Relaxed structures: SrSO3

In SrSO3, one S atom in 6 was replaced by B, V or Se. All runs used one cell of 30 atoms, in which the atoms and the lattice relaxed.

B substituting for S in SrSO3 (P21/m), 1 in 6, spin-polarized, relaxed in PBEsol:
30
Lattice="4.375 5.2563 -0.007 1.7692 -5.2416 -6.0369 -2.5929 5.2602 -6.0544" pbc="T T T"
Sr 1.534 3.967 -10.377
O -0.624 2.547 -10.159
O -0.592 0.122 -10.103
O 1.552 -2.51 -7.977
O 1.538 -0.085 -8
O 1.508 2.815 -8.048
O 1.648 5.156 -7.915
Sr -0.579 1.417 -7.746
Sr 3.722 1.361 -7.691
B 2.102 3.929 -7.503
S 1.745 -1.292 -7.059
S 1.756 9.233 -7.08
O -1.102 3.974 -6.756
O 3.252 -1.271 -6.746
O 3.203 3.772 -6.711
O 0.26 1.343 -5.322
O 4.637 1.283 -5.292
O 0.265 6.612 -5.317
S 1.779 -3.948 -5.003
S 1.771 1.326 -5.003
S 1.775 6.585 -5.015
Sr 4.106 3.933 -4.415
Sr -0.251 3.933 -4.309
O 1.956 0.103 -4.082
O 1.966 2.523 -4.057
O 1.959 5.349 -4.122
O 1.995 7.776 -4.061
O 4.156 2.761 -1.958
O 4.154 5.179 -1.958
Sr 2.077 1.23 -1.688

V substituting for S in SrSO3 (P21/m), 1 in 6, spin-polarized, relaxed in PBEsol:
30
Lattice="4.295 5.3539 0.0047 1.7436 -5.3613 -6.1385 -2.5622 5.3571 -6.1368" pbc="T T T"
Sr 1.48 4.007 -10.558
O -0.576 0.101 -10.273
O 1.377 2.593 -8.297
O 1.385 5.396 -8.323
O 1.469 -2.592 -8.078
O 1.505 -0.181 -8.027
O 1.717 8.212 -8.035
Sr -0.662 1.162 -7.873
Sr 3.612 1.369 -7.828
V 1.487 3.998 -7.343
S 1.969 9.446 -7.156
S 1.713 -1.407 -7.115
O 3.24 -1.429 -6.878
O -0.76 4.103 -6.898
O 3.059 4.029 -6.686
O 4.552 1.181 -5.452
O 0.253 1.504 -5.424
O 0.275 6.695 -5.39
S 1.757 -4.078 -5.121
S 1.759 1.408 -5.114
S 1.773 6.688 -5.044
Sr 4.072 4.026 -4.401
O 1.902 0.122 -4.287
Sr -0.237 4.011 -4.288
O 1.875 -2.831 -4.226
O 1.987 2.543 -4.076
O 1.934 5.504 -4.054
O 1.956 7.926 -4.135
O -0.027 -0.092 -1.974
Sr 2.007 1.476 -1.708

Se substituting for S in SrSO3 (P21/m), 1 in 6, relaxed in PBEsol:
30
Lattice="4.4136 5.2792 0.0081 1.78 -5.278 -6.0469 -2.6326 5.2795 -6.0569" pbc="T T T"
Sr 1.545 3.96 -10.4
O -0.643 2.529 -10.157
O -0.621 0.105 -10.135
O 1.524 2.645 -8.099
O 1.512 5.264 -8.098
O 1.548 -2.544 -7.997
O 1.562 -0.125 -7.986
Sr -0.639 1.283 -7.755
Sr 3.783 1.317 -7.729
S 1.765 -1.338 -7.055
S 1.784 9.266 -7.068
Se 1.687 3.954 -7.017
O 3.289 -1.347 -6.785
O -1.109 3.988 -6.774
O 3.38 3.963 -6.763
O 4.695 1.288 -5.305
O 0.28 1.374 -5.32
O 0.287 6.587 -5.319
S 1.798 -3.971 -5.025
S 1.797 1.345 -5.031
S 1.802 6.587 -5.023
Sr -0.278 3.957 -4.286
Sr 4.212 3.958 -4.343
O 1.988 0.123 -4.114
O 2.015 2.551 -4.089
O 2.002 5.371 -4.092
O 2.007 7.797 -4.088
O 4.214 5.191 -1.953
O 4.215 2.772 -1.938
Sr 2.011 1.362 -1.693
